Relaxed structures: WRh

Films of WRh with (100) faces were cut to different thicknesses. Each has the bulk's composition, and bare surfaces. The in-plane lattice was held at the bulk's, and all atoms relaxed.

The (100) surface of WRh (Pmma), 6.6 Å film, relaxed in r2SCAN (VASP):
6
Lattice="2.7464 0 0 0 4.8256 0 0 0 17.4095" pbc="T T F"
Rh 1.373 3.268 6.521
W 0 0.802 6.602
Rh 1.373 1.603 8.705
W 0 3.997 8.705
W 0 0.802 10.807
Rh 1.373 3.268 10.889

The (100) surface of WRh (Pmma), 6.6 Å film, relaxed in PBEsol (VASP):
6
Lattice="2.7337 0 0 0 4.7952 0 0 0 17.4095" pbc="T T F"
Rh 1.367 3.254 6.537
W 0 0.803 6.599
Rh 1.367 1.58 8.705
W 0 3.961 8.705
W 0 0.803 10.81
Rh 1.367 3.254 10.873

The (100) surface of WRh (Pmma), 8.8 Å film, relaxed in r2SCAN (VASP):
8
Lattice="2.7464 0 0 0 4.8256 0 0 0 19.6143" pbc="T T F"
Rh 1.373 3.258 6.488
W 0 0.814 6.624
W 0 4.001 8.623
Rh 1.373 1.567 8.727
Rh 1.373 3.259 10.887
W 0 0.825 10.991
W 0 4.012 12.99
Rh 1.373 1.568 13.126

The (100) surface of WRh (Pmma), 8.8 Å film, relaxed in PBEsol (VASP):
8
Lattice="2.7337 0 0 0 4.7952 0 0 0 19.6143" pbc="T T F"
Rh 1.367 3.243 6.508
W 0 0.816 6.629
W 0 3.973 8.634
Rh 1.367 1.558 8.732
Rh 1.367 3.237 10.883
W 0 0.822 10.98
W 0 3.979 12.985
Rh 1.367 1.552 13.106

The (100) surface of WRh (Pmma), 11.0 Å film, relaxed in r2SCAN (VASP):
10
Lattice="2.7464 0 0 0 4.8256 0 0 0 21.8191" pbc="T T F"
Rh 1.373 3.265 6.486
W 0 0.81 6.61
Rh 1.373 1.585 8.699
W 0 3.99 8.655
W 0 0.825 10.91
Rh 1.373 3.266 10.91
Rh 1.373 1.585 13.12
W 0 3.99 13.164
W 0 0.81 15.209
Rh 1.373 3.265 15.333

The (100) surface of WRh (Pmma), 11.0 Å film, relaxed in PBEsol (VASP):
10
Lattice="2.7337 0 0 0 4.7952 0 0 0 21.8191" pbc="T T F"
Rh 1.367 3.25 6.514
W 0 0.813 6.617
Rh 1.367 1.57 8.71
W 0 3.959 8.67
W 0 0.82 10.91
Rh 1.367 3.241 10.91
Rh 1.367 1.57 13.109
W 0 3.959 13.149
W 0 0.813 15.202
Rh 1.367 3.25 15.305

The (100) surface of WRh (Pmma), 13.2 Å film, relaxed in r2SCAN (VASP):
12
Lattice="2.7464 0 0 0 4.8256 0 0 0 24.0238" pbc="T T F"
Rh 1.373 3.242 6.475
W 0 0.792 6.611
W 0 3.977 8.624
Rh 1.373 1.556 8.701
Rh 1.373 3.25 10.874
W 0 0.827 10.958
W 0 3.998 13.065
Rh 1.373 1.575 13.15
Rh 1.373 3.27 15.323
W 0 0.849 15.4
W 0 4.034 17.412
Rh 1.373 1.584 17.549

The (100) surface of WRh (Pmma), 13.2 Å film, relaxed in PBEsol (VASP):
12
Lattice="2.7337 0 0 0 4.7952 0 0 0 24.0238" pbc="T T F"
Rh 1.367 3.234 6.507
W 0 0.801 6.626
W 0 3.956 8.647
Rh 1.367 1.552 8.715
Rh 1.367 3.231 10.882
W 0 0.826 10.957
Rh 1.367 1.564 13.142
W 0 3.969 13.067
Rh 1.367 3.243 15.308
W 0 0.839 15.377
W 0 3.994 17.398
Rh 1.367 1.562 17.517
